Relaxed structures: W3MoS4Te4

In a sheet of W3MoS4Te4, one S atom in 12 (site 2 of 2) was replaced by Cl, Se or I. All runs used one cell of 36 atoms, in which the atoms and the in-plane lattice relaxed.

A sheet of W3MoS4Te4, relaxed in r2SCAN:
36
Lattice="11.6261 0 0 0 10.1061 0 0 0 16.7303" pbc="T T F"
Te 8.177 0 6.529
Te 5.071 1.684 6.536
Te 8.177 3.369 6.529
Te 5.071 5.053 6.536
Te 8.177 6.737 6.529
Te 5.071 8.422 6.536
S 2.14 0 6.836
S 11.053 1.684 6.839
S 2.14 3.369 6.836
S 11.053 5.053 6.839
S 2.14 6.737 6.836
S 11.053 8.422 6.839
W 3.997 0 8.365
W 10.178 0 8.365
W 1.265 1.684 8.365
Mo 7.124 1.684 8.365
W 3.997 3.369 8.365
W 10.178 3.369 8.365
W 1.265 5.053 8.365
Mo 7.124 5.053 8.365
W 3.997 6.737 8.365
W 10.178 6.737 8.365
W 1.265 8.422 8.365
Mo 7.124 8.422 8.365
S 2.14 0 9.894
S 11.053 1.684 9.891
S 2.14 3.369 9.894
S 11.053 5.053 9.891
S 2.14 6.737 9.894
S 11.053 8.422 9.891
Te 8.177 0 10.202
Te 5.071 1.684 10.194
Te 8.177 3.369 10.202
Te 5.071 5.053 10.194
Te 8.177 6.737 10.202
Te 5.071 8.422 10.194

A sheet of W3MoS4Te4, relaxed in PBEsol:
36
Lattice="11.4352 0 0 0 9.9675 0 0 0 16.7303" pbc="T T F"
Te 8.029 0 6.515
Te 4.998 1.661 6.519
Te 8.029 3.322 6.515
Te 4.998 4.984 6.519
Te 8.029 6.645 6.515
Te 4.998 8.306 6.519
S 2.116 0 6.829
S 10.862 1.661 6.833
S 2.116 3.322 6.829
S 10.862 4.984 6.833
S 2.116 6.645 6.829
S 10.862 8.306 6.833
W 3.952 0 8.365
W 9.995 0 8.365
W 1.25 1.661 8.365
Mo 7 1.661 8.365
W 3.952 3.322 8.365
W 9.995 3.322 8.365
W 1.25 4.984 8.365
Mo 7 4.984 8.365
W 3.952 6.645 8.365
W 9.995 6.645 8.365
W 1.25 8.306 8.365
Mo 7 8.306 8.365
S 2.116 0 9.901
S 10.862 1.661 9.898
S 2.116 3.322 9.901
S 10.862 4.984 9.898
S 2.116 6.645 9.901
S 10.862 8.306 9.898
Te 8.029 0 10.215
Te 4.998 1.661 10.212
Te 8.029 3.322 10.215
Te 4.998 4.984 10.212
Te 8.029 6.645 10.215
Te 4.998 8.306 10.212

A sheet of W3MoS4Te4, relaxed in HISS:
36
Lattice="11.4745 0 0 0 9.9816 0 0 0 16.7303" pbc="T T F"
Te 8.061 0 6.543
Te 5.011 1.664 6.547
Te 8.061 3.327 6.543
Te 5.011 4.991 6.547
Te 8.061 6.654 6.543
Te 5.011 8.318 6.547
S 2.117 0 6.846
S 10.906 1.664 6.849
S 2.117 3.327 6.846
S 10.906 4.991 6.849
S 2.117 6.654 6.846
S 10.906 8.318 6.849
W 3.956 0 8.365
W 10.035 0 8.365
W 1.25 1.664 8.365
Mo 7.031 1.664 8.365
W 3.956 3.327 8.365
W 10.035 3.327 8.365
W 1.25 4.991 8.365
Mo 7.031 4.991 8.365
W 3.956 6.654 8.365
W 10.035 6.654 8.365
W 1.25 8.318 8.365
Mo 7.031 8.318 8.365
S 2.117 0 9.885
S 10.906 1.664 9.881
S 2.117 3.327 9.885
S 10.906 4.991 9.881
S 2.117 6.654 9.885
S 10.906 8.318 9.881
Te 8.061 0 10.188
Te 5.011 1.664 10.183
Te 8.061 3.327 10.188
Te 5.011 4.991 10.183
Te 8.061 6.654 10.188
Te 5.011 8.318 10.183

A sheet of W3MoS4Te4, relaxed in HSE06:
36
Lattice="11.5059 0 0 0 10.0154 0 0 0 16.7303" pbc="T T F"
Te 8.082 0 6.532
Te 5.026 1.669 6.537
Te 8.082 3.338 6.532
Te 5.026 5.008 6.537
Te 8.082 6.677 6.532
Te 5.026 8.346 6.537
S 2.124 0 6.837
S 10.934 1.669 6.841
S 2.124 3.338 6.837
S 10.934 5.008 6.841
S 2.124 6.677 6.837
S 10.934 8.346 6.841
W 3.968 0 8.365
W 10.062 0 8.365
W 1.254 1.669 8.365
Mo 7.048 1.669 8.365
W 3.968 3.338 8.365
W 10.062 3.338 8.365
W 1.254 5.008 8.365
Mo 7.048 5.008 8.365
W 3.968 6.677 8.365
W 10.062 6.677 8.365
W 1.254 8.346 8.365
Mo 7.048 8.346 8.365
S 2.124 0 9.893
S 10.934 1.669 9.89
S 2.124 3.338 9.893
S 10.934 5.008 9.89
S 2.124 6.677 9.893
S 10.934 8.346 9.89
Te 8.082 0 10.198
Te 5.026 1.669 10.194
Te 8.082 3.338 10.198
Te 5.026 5.008 10.194
Te 8.082 6.677 10.198
Te 5.026 8.346 10.194

Cl substituting for S (site 2 of 2) in a sheet of W3MoS4Te4, 1 in 12, relaxed in r2SCAN:
36
Lattice="11.7029 0 0 0 10.1484 0 0 0 16.7303" pbc="T T F"
Te 5.104 1.702 6.538
Te 5.104 8.447 6.538
Te 8.259 0 6.59
Te 8.228 3.387 6.564
Te 5.083 5.074 6.557
Te 8.228 6.762 6.564
Cl 2.152 0 6.759
S 11.135 1.707 6.84
S 2.155 3.397 6.838
S 11.129 5.074 6.841
S 2.155 6.751 6.838
S 11.135 8.441 6.84
W 4.055 0 8.368
W 10.338 0 8.374
W 1.261 1.743 8.369
Mo 7.121 1.7 8.37
W 4.003 3.369 8.372
W 10.28 3.384 8.366
W 1.272 5.074 8.359
Mo 7.13 5.074 8.373
W 4.003 6.78 8.372
W 10.28 6.765 8.366
W 1.261 8.405 8.369
Mo 7.121 8.449 8.37
S 2.152 0 9.819
S 11.149 1.713 9.904
S 2.14 3.391 9.896
S 11.133 5.074 9.889
S 2.14 6.758 9.896
S 11.149 8.436 9.904
Te 8.253 0 10.156
Te 5.09 1.685 10.2
Te 8.232 3.383 10.179
Te 5.083 5.074 10.189
Te 8.232 6.766 10.179
Te 5.09 8.463 10.2

Cl substituting for S (site 2 of 2) in a sheet of W3MoS4Te4, 1 in 12, relaxed in PBEsol:
36
Lattice="11.4516 0 0 0 9.9813 0 0 0 16.7303" pbc="T T F"
Te 5.002 1.676 6.49
Te 8.037 3.327 6.519
Te 4.998 4.991 6.543
Te 8.037 6.654 6.519
Te 5.002 8.305 6.49
Te 8.071 0 6.588
Cl 2.123 0 6.767
S 10.888 1.697 6.826
S 2.123 3.349 6.819
S 10.865 4.991 6.833
S 2.123 6.632 6.819
S 10.888 8.285 6.826
W 4.004 0 8.362
W 10.131 0 8.377
W 1.244 1.73 8.374
Mo 6.939 1.692 8.368
W 3.944 3.299 8.37
W 10.012 3.331 8.368
W 1.248 4.991 8.36
Mo 7.02 4.991 8.37
W 3.944 6.683 8.37
W 10.012 6.651 8.368
W 1.244 8.252 8.374
Mo 6.939 8.29 8.368
S 2.116 0 9.831
S 10.896 1.702 9.919
S 2.11 3.343 9.914
S 10.87 4.991 9.901
S 2.11 6.638 9.914
S 10.896 8.279 9.919
Te 8.06 0 10.156
Te 4.985 1.659 10.24
Te 8.037 3.323 10.221
Te 5.003 4.991 10.198
Te 8.037 6.659 10.221
Te 4.985 8.323 10.24

Cl substituting for S (site 2 of 2) in a sheet of W3MoS4Te4, 1 in 12, relaxed in HSE06:
36
Lattice="11.5381 0 0 0 10.0474 0 0 0 16.7303" pbc="T T F"
Te 5.035 1.685 6.512
Te 8.098 3.345 6.548
Te 8.098 6.702 6.548
Te 5.035 8.363 6.512
Te 8.14 0 6.608
Te 5.036 5.024 6.564
Cl 2.127 0 6.771
S 10.973 1.71 6.834
S 2.133 3.371 6.832
S 10.958 5.024 6.844
S 2.133 6.676 6.832
S 10.973 8.337 6.834
W 4.024 0 8.363
W 10.224 0 8.377
W 1.245 1.745 8.371
Mo 6.993 1.695 8.37
W 3.966 3.322 8.369
W 10.102 3.353 8.369
W 1.258 5.024 8.36
Mo 7.072 5.024 8.372
W 3.966 6.726 8.369
W 10.102 6.694 8.369
W 1.245 8.303 8.371
Mo 6.993 8.353 8.37
S 2.122 0 9.815
S 10.986 1.716 9.911
S 2.121 3.364 9.901
S 10.963 5.024 9.891
S 2.121 6.683 9.901
S 10.986 8.332 9.911
Te 8.131 0 10.139
Te 5.016 1.667 10.22
Te 8.1 3.342 10.195
Te 5.035 5.024 10.178
Te 8.1 6.706 10.195
Te 5.016 8.38 10.22

Se substituting for S (site 2 of 2) in a sheet of W3MoS4Te4, 1 in 12, relaxed in r2SCAN:
36
Lattice="11.6473 0 0 0 10.1226 0 0 0 16.7303" pbc="T T F"
Te 8.192 0 6.543
Te 5.101 1.697 6.542
Te 8.191 3.378 6.544
Te 5.086 5.061 6.547
Te 8.191 6.745 6.544
Te 5.101 8.426 6.542
Se 2.14 0 6.664
S 11.054 1.7 6.846
S 2.145 3.389 6.836
S 2.145 6.733 6.836
S 11.054 8.423 6.846
S 11.067 5.061 6.853
W 4.031 0 8.357
W 10.199 0 8.371
W 1.256 1.711 8.356
Mo 7.141 1.69 8.378
W 4.002 3.374 8.367
W 10.192 3.378 8.38
W 1.266 5.061 8.372
Mo 7.138 5.061 8.379
W 4.002 6.749 8.367
W 10.192 6.744 8.38
W 1.256 8.411 8.356
Mo 7.141 8.432 8.378
S 2.146 0 9.843
S 11.075 1.688 9.896
S 2.144 3.375 9.896
S 11.075 5.061 9.904
S 2.144 6.748 9.896
S 11.075 8.435 9.896
Te 8.198 0 10.209
Te 5.079 1.687 10.196
Te 8.19 3.375 10.217
Te 5.075 5.061 10.196
Te 8.19 6.748 10.217
Te 5.079 8.436 10.196

Se substituting for S (site 2 of 2) in a sheet of W3MoS4Te4, 1 in 12, relaxed in PBEsol:
36
Lattice="11.4557 0 0 0 9.9822 0 0 0 16.7303" pbc="T T F"
Te 8.044 0 6.529
Te 5.026 1.672 6.523
Te 8.044 3.33 6.53
Te 5.012 4.991 6.528
Te 8.044 6.652 6.53
Te 5.026 8.31 6.523
Se 2.113 0 6.657
S 10.864 1.675 6.84
S 2.121 3.341 6.83
S 10.876 4.991 6.846
S 2.121 6.641 6.83
S 10.864 8.307 6.84
W 3.983 0 8.358
W 10.015 0 8.371
W 1.242 1.686 8.358
Mo 7.016 1.666 8.377
W 3.958 3.327 8.367
W 10.009 3.332 8.38
W 1.251 4.991 8.372
Mo 7.013 4.991 8.378
W 3.958 6.655 8.367
W 10.009 6.651 8.38
W 1.242 8.297 8.358
Mo 7.016 8.316 8.377
S 2.121 0 9.854
S 10.884 1.664 9.902
S 2.12 3.328 9.903
S 10.883 4.991 9.91
S 2.12 6.655 9.903
S 10.884 8.318 9.902
Te 8.049 0 10.222
Te 5.005 1.663 10.213
Te 8.042 3.328 10.229
Te 5.002 4.991 10.214
Te 8.042 6.654 10.229
Te 5.005 8.32 10.213

Se substituting for S (site 2 of 2) in a sheet of W3MoS4Te4, 1 in 12, relaxed in HISS:
36
Lattice="11.4954 0 0 0 9.9968 0 0 0 16.7303" pbc="T T F"
Te 8.076 0 6.556
Te 5.04 1.675 6.552
Te 8.076 3.336 6.557
Te 5.025 4.998 6.557
Te 8.076 6.661 6.557
Te 5.04 8.321 6.552
Se 2.116 0 6.678
S 2.121 3.347 6.846
S 2.121 6.65 6.846
S 10.908 1.679 6.856
S 10.921 4.998 6.863
S 10.908 8.318 6.856
W 3.988 0 8.357
W 10.055 0 8.371
W 1.242 1.688 8.356
Mo 7.048 1.67 8.377
W 3.961 3.332 8.367
W 10.048 3.336 8.379
W 1.252 4.998 8.372
Mo 7.045 4.998 8.379
W 3.961 6.665 8.367
W 10.048 6.661 8.379
W 1.242 8.308 8.356
Mo 7.048 8.327 8.377
S 2.123 0 9.838
S 10.928 1.667 9.885
S 2.121 3.332 9.887
S 10.928 4.998 9.893
S 2.121 6.665 9.887
S 10.928 8.33 9.885
Te 8.082 0 10.195
Te 5.019 1.666 10.184
Te 8.074 3.333 10.202
Te 5.014 4.998 10.186
Te 8.074 6.664 10.202
Te 5.019 8.331 10.184

Se substituting for S (site 2 of 2) in a sheet of W3MoS4Te4, 1 in 12, relaxed in HSE06:
36
Lattice="11.5267 0 0 0 10.0308 0 0 0 16.7303" pbc="T T F"
Te 8.097 0 6.546
Te 5.054 1.681 6.542
Te 8.097 3.347 6.547
Te 5.04 5.015 6.547
Te 8.097 6.684 6.547
Te 5.054 8.35 6.542
Se 2.123 0 6.668
S 10.936 1.684 6.848
S 2.128 3.358 6.838
S 2.128 6.673 6.838
S 10.936 8.346 6.848
S 10.949 5.015 6.854
W 4.001 0 8.357
W 10.082 0 8.371
W 1.246 1.694 8.356
Mo 7.065 1.675 8.377
W 3.974 3.343 8.367
W 10.075 3.347 8.38
W 1.256 5.015 8.372
Mo 7.062 5.015 8.379
W 3.974 6.687 8.367
W 10.075 6.683 8.38
W 1.246 8.337 8.356
Mo 7.065 8.356 8.377
S 2.13 0 9.846
S 10.957 1.672 9.894
S 2.128 3.344 9.895
S 10.956 5.015 9.902
S 2.128 6.687 9.895
S 10.957 8.358 9.894
Te 8.103 0 10.205
Te 5.033 1.671 10.195
Te 8.095 3.344 10.213
Te 5.029 5.015 10.196
Te 8.095 6.686 10.213
Te 5.033 8.36 10.195

I substituting for S (site 2 of 2) in a sheet of W3MoS4Te4, 1 in 12, spin-polarized, relaxed in PBEsol:
36
Lattice="11.4769 0 0 0 9.9942 0 0 0 16.7303" pbc="T T F"
I 2.11 0 6.322
Te 5.074 1.691 6.503
Te 8.059 3.336 6.546
Te 8.059 6.658 6.546
Te 5.074 8.303 6.503
Te 8.078 0 6.578
Te 5.024 4.997 6.569
S 10.858 1.711 6.849
S 2.12 3.372 6.821
S 2.12 6.622 6.821
S 10.858 8.283 6.849
S 10.878 4.997 6.871
W 4.054 0 8.341
W 10.099 0 8.391
W 1.226 1.744 8.356
Mo 7.002 1.687 8.398
W 3.947 3.291 8.37
W 10.015 3.339 8.407
W 1.251 4.997 8.381
Mo 7.051 4.997 8.402
W 3.947 6.703 8.37
W 10.015 6.656 8.407
W 1.226 8.25 8.356
Mo 7.002 8.307 8.398
S 2.134 0 9.76
S 10.919 1.685 9.928
S 2.114 3.336 9.916
S 10.904 4.997 9.933
S 2.114 6.659 9.916
S 10.919 8.309 9.928
Te 8.078 0 10.213
Te 5.005 1.654 10.236
Te 4.999 4.997 10.195
Te 5.005 8.34 10.236
Te 8.049 3.328 10.265
Te 8.049 6.666 10.265

I substituting for S (site 2 of 2) in a sheet of W3MoS4Te4, 1 in 12, spin-polarized, relaxed in HISS:
36
Lattice="11.595 0 0 0 10.0621 0 0 0 16.7303" pbc="T T F"
I 2.106 0 6.374
Te 5.103 1.707 6.54
Te 5.103 8.355 6.54
Te 8.142 3.358 6.609
Te 5.076 5.031 6.593
Te 8.142 6.704 6.609
Te 8.196 0 6.654
S 2.144 3.41 6.838
S 2.144 6.652 6.838
S 10.984 1.758 6.865
S 11.01 5.031 6.882
S 10.984 8.304 6.865
W 4.054 0 8.331
W 1.229 1.786 8.345
W 1.229 8.276 8.345
W 10.3 0 8.386
Mo 7.034 1.695 8.405
W 3.978 3.337 8.367
W 10.154 3.381 8.409
W 1.263 5.031 8.377
Mo 7.102 5.031 8.41
W 3.978 6.725 8.367
W 10.154 6.681 8.409
Mo 7.034 8.367 8.405
S 2.119 0 9.717
S 11.053 1.726 9.907
S 2.135 3.369 9.891
S 11.04 5.031 9.921
S 2.135 6.693 9.891
S 11.053 8.336 9.907
Te 8.206 0 10.147
Te 5.016 1.663 10.199
Te 8.139 3.348 10.217
Te 5.041 5.031 10.172
Te 8.139 6.714 10.217
Te 5.016 8.399 10.199

I substituting for S (site 2 of 2) in a sheet of W3MoS4Te4, 1 in 12, spin-polarized, relaxed in HSE06:
36
Lattice="11.6092 0 0 0 10.0838 0 0 0 16.7303" pbc="T T F"
I 2.115 0 6.366
Te 5.117 1.712 6.531
Te 5.117 8.372 6.531
Te 8.201 0 6.639
Te 8.15 3.365 6.593
Te 5.082 5.042 6.58
Te 8.15 6.719 6.593
S 2.147 3.415 6.83
S 2.147 6.669 6.83
S 10.994 1.756 6.854
S 11.016 5.042 6.875
S 10.994 8.328 6.854
W 4.065 0 8.331
W 1.232 1.785 8.346
W 1.232 8.299 8.346
W 10.299 0 8.388
Mo 7.054 1.698 8.404
W 3.985 3.343 8.367
W 10.159 3.383 8.408
W 1.263 5.042 8.376
Mo 7.109 5.042 8.409
W 3.985 6.741 8.367
W 10.159 6.701 8.408
Mo 7.054 8.386 8.404
S 2.127 0 9.728
S 11.063 1.724 9.918
S 2.137 3.374 9.9
S 11.046 5.042 9.927
S 2.137 6.71 9.9
S 11.063 8.359 9.918
Te 8.21 0 10.162
Te 5.031 1.667 10.208
Te 8.146 3.355 10.231
Te 5.048 5.042 10.185
Te 8.146 6.729 10.231
Te 5.031 8.417 10.208
